Cd2InC (Cmcm)

Cd2InC was built from Zn2InN (Cmcm; itself made from Ca2InN by substitution) by replacing Zn by Cd, then replacing N by C.

How was it computed?
Structure relaxed by PBE in the program VASP. Relaxed separately: the machine-learned potential MACE-MPA-0.

Computing times, on virtual CPUs of a shared server
Method | k-points | One run
PBE (VASP) | 10×9×10 | 2.7 min on 6 CPUs
MACE-MPA-0 | n/a | under 1 s on 1 CPU
One run is the wall time to compute the 8-atom cell from scratch, at fixed geometry with those k-points, plus any analysis of its bands, orbitals and charges, which differs between methods.

A machine-learned potential finds that this structure, once disturbed, distorts and gains at least 59 meV per atom. The density of states is a broadened average over interpolated bands, and can be 20% or more from the value at the Fermi level itself. The formation energy's elemental references include diamond-cubic C.

Where are the atoms?
The crystal is orthorhombic (Cmcm). Its primitive cell in extended XYZ format, in Å:
8
Lattice="3.9935 0 0 0 0 4.1532 1.9968 -10.5611 0" pbc="T T T"
C 3.994 -3.73 1.038
C 1.997 -6.831 3.115
Cd 1.997 -5.974 1.038
Cd 3.994 -4.587 3.115
Cd 1.997 -2.667 1.038
Cd 3.994 -7.894 3.115
In 1.997 -9.332 1.038
In 3.994 -1.229 3.115

What does the calculation predict?
Method | Formation energy (eV/atom) | Volume per atom (Å³) | Density of states at E_F (states/eV per atom) | Highest phonon at Γ (cm⁻¹)
PBE | 0.851 | 21.90 | 0.32 | n/a
MACE-MPA-0 | 0.836 | 22.39 | n/a | 449

It has no band gap in PBE.

What is known of its stability?
At 0 K, local-orbital PBE in the program SIESTA finds it unstable, with imaginary vibration at the zone centre (down to 43i cm⁻¹). In PBE it is unstable against its elements.